Relaxed structures: ZrNi

Films of ZrNi were cut with (001), (010) or (110) faces. Each has the bulk's composition, and bare surfaces. The in-plane lattice was held at the bulk's, and all atoms relaxed.

The (001) surface of ZrNi (Cmcm), 10.1 Å film, relaxed in PBEsol (Quantum ESPRESSO):
10
Lattice="5.1956 0.0018 0 -1.021 3.0913 0 0 0 21.0408" pbc="T T F"
Ni 0.777 0.257 6.587
Zr 3.414 1.128 6.609
Zr 0.806 1.98 8.482
Ni 3.377 2.83 8.491
Ni 0.734 0.242 10.52
Zr 3.374 1.114 10.52
Ni 3.377 2.83 12.55
Zr 0.806 1.98 12.559
Zr 3.414 1.128 14.432
Ni 0.777 0.257 14.454

The (010) surface of ZrNi (Cmcm), 9.9 Å film, relaxed in PBEsol (Quantum ESPRESSO):
8
Lattice="4.0179 0 0 0 3.2556 0 0 0 20.6749" pbc="T T F"
Zr 3.013 0 6.559
Ni 1.004 1.628 7.075
Ni 3.013 1.628 8.663
Zr 1.004 0 9.242
Zr 3.013 1.628 11.433
Ni 1.004 0 12.012
Ni 3.013 0 13.6
Zr 1.004 1.628 14.115

The (110) surface of ZrNi (Cmcm), 9.3 Å film, relaxed in PBEsol (Quantum ESPRESSO):
12
Lattice="4.0179 0 0 0 5.1956 0 0 0 21.424" pbc="T T F"
Zr 1.004 0.977 6.703
Ni 1.004 3.588 7.457
Ni 3.013 5.146 7.822
Zr 3.013 2.49 8.688
Zr 1.004 5.026 9.624
Ni 1.004 2.41 10.462
Ni 3.013 3.894 10.962
Zr 3.013 1.277 11.8
Zr 1.004 3.813 12.736
Ni 1.004 1.157 13.602
Ni 3.013 2.715 13.967
Zr 3.013 0.13 14.721
